Crystal record: Ti4TaCrGe4 (P3m1)

Ti4TaCrGe4 was derived from Ti4TaVC4 (P3m1; itself made from Ti3C2 by substitution) by replacing V by Cr, then replacing C by Ge.

How was it computed?
PBEsol: plane-wave DFT (our DFT code), gave the structure
HSE06: hybrid DFT (our DFT code), relaxed for itself
PET-OMat-S: machine-learned potential, relaxed for itself

Computing times, on virtual CPUs of a shared AMD EPYC server
Method | k-points | One run
PBEsol (our DFT code) | 10×10×2 | 70 s on 1 CPU
r2SCAN (VASP) | 10×10×2 | not given
HSE06 (our DFT code) | 10×10×2 | 1.9 min on 12 CPUs
PET-OMat-S | n/a | under 1 s on 1 CPU
PBEsol+DMFT (w2dynamics) | 12×12×2 | not given
One run is the wall time to compute the 10-atom cell from scratch, at fixed geometry with those k-points, plus any analysis of its bands, orbitals and charges, which differs between methods. DMFT's k-points and times are for primitive cells, which can have fewer atoms, and one run covers its bands and all the iterations of its loop.

A machine-learned potential finds that this structure, once disturbed, distorts and gains at least 269 meV per atom. HSE06 tends to make a metal's bands too wide and its moments too large, so a GGA is often nearer to measurement. The density of states is a broadened average over interpolated bands, and can be 20% or more from the value at the Fermi level itself. Bulk Ti4TaCrGe4 was computed with parallel spins. At its relaxed geometry under PBEsol, the lower of two antiparallel starts ends within 15 meV per magnetic atom, so the true order is left open.

What does the calculation predict?
Property | Method and value
Formation energy (eV/atom) | PBEsol gives 0.109, PET-OMat-S gives 0.145
Spin moment per atom (μB) | PBEsol gives 0.26, HSE06 gives 0.47
Volume per atom (Å³) | PBEsol gives 17.63, PET-OMat-S gives 18.38
Density of states at E_F (states/eV per atom) | PBEsol gives 0.73, HSE06 gives 0.35

It has no band gap in PBEsol, and the states at the Fermi level are mainly Ti d and Cr d. It has none in HSE06 either. The hybrid HISS in our DFT code has no result, as its electronic state failed the program's own checks. Dynamical mean-field theory (PBEsol+DMFT in w2dynamics; U = 4.5 eV and J = 0.7 eV on Cr d; U = 3.7 eV and J = 0.57 eV on Ti d) describes the paramagnet at 600 K. Such results depend on U and J. The paramagnet is a bad metal, in which d electrons of Cr scatter too strongly to form quasiparticles, so it has no mass enhancement. It has unscreened d moments of up to 2.1 μB.

What is known of its stability?
At 0 K, PET-OMat-S finds it unstable, with imaginary vibration at the zone centre (down to 64i cm⁻¹). In PBEsol it is unstable against its elements.

Where are the atoms?
The crystal is trigonal (P3m1). Its primitive cell in extended XYZ format, in Å:
10
Lattice="3.4212 0 0 -1.7106 2.9628 0 0 0 17.3968" pbc="T T T"
Ge 0 0 15.879
Ge 1.711 0.988 7.074
Ge 0 0 10.257
Ge 1.711 0.988 1.708
Ti 1.711 0.988 14.314
Ti 1.711 0.988 11.815
Ti 0 1.975 0.065
Ti 0 1.975 8.664
Cr 0 0 3.072
Ta 0 0 5.438